Relaxed structures: HfTi7N4

Shear strain was applied to HfTi7N4 between [010] and [001]. The strain is the decrease of the right angle between them, in hundredths of a radian. Indices refer to the conventional cell of the ordered crystal (Imm2). On the tetragonal axes of the simpler crystal in which Ti and Hf aren't told apart, [001] is of the type <110> and [010] is of the type <110>. Only the atoms relaxed in the strained cells.

HfTi7N4 (Imm2), +0.75% shear strain between [010] and [001], relaxed in PBEsol (Quantum ESPRESSO):
{"group": "Cm", "cell": {"a": 9.882, "b": 6.067, "c": 6.941, "beta": 134.19}, "sites": [["Hf", "2a", 0.2932, 0.5, 0.2961], ["N", "2a", 0.0018, 0, 0.0019], ["N", "2a", 0.4894, 0, 0.9891], ["N", "4b", 0.0062, 0.256, 0.5062], ["Ti", "2a", 0.2028, 0, 0.7], ["Ti", "2a", 0.205, 0.5, 0.7025], ["Ti", "2a", 0.2979, 0, 0.3004], ["Ti", "4b", 0.0022, 0.2475, 0.8004], ["Ti", "4b", 0.4966, 0.2523, 0.1984]]}

HfTi7N4 (Imm2), +1.5% shear strain between [010] and [001], relaxed in PBEsol (Quantum ESPRESSO):
{"group": "Cm", "cell": {"a": 9.845, "b": 6.067, "c": 6.941, "beta": 133.97}, "sites": [["Hf", "2a", 0.2932, 0.5, 0.299], ["N", "2a", 0.0018, 0, 0.0021], ["N", "2a", 0.4894, 0, 0.9889], ["N", "4b", 0.0062, 0.256, 0.5062], ["Ti", "2a", 0.2028, 0, 0.6968], ["Ti", "2a", 0.205, 0.5, 0.7], ["Ti", "2a", 0.2979, 0, 0.3031], ["Ti", "4b", 0.0049, 0.2474, 0.8031], ["Ti", "4b", 0.4939, 0.2521, 0.1958]]}

HfTi7N4 (Imm2), +2.25% shear strain between [010] and [001], relaxed in PBEsol (Quantum ESPRESSO):
{"group": "Cm", "cell": {"a": 9.808, "b": 6.067, "c": 6.941, "beta": 133.75}, "sites": [["Hf", "2a", 0.2932, 0.5, 0.3016], ["N", "2a", 0.0018, 0, 0.0022], ["N", "2a", 0.4894, 0, 0.9887], ["N", "4b", 0.0062, 0.2559, 0.5062], ["Ti", "2a", 0.2028, 0, 0.6947], ["Ti", "2a", 0.2049, 0.5, 0.6975], ["Ti", "2a", 0.2979, 0, 0.3049], ["Ti", "4b", 0.0073, 0.2473, 0.8056], ["Ti", "4b", 0.4914, 0.252, 0.1934]]}
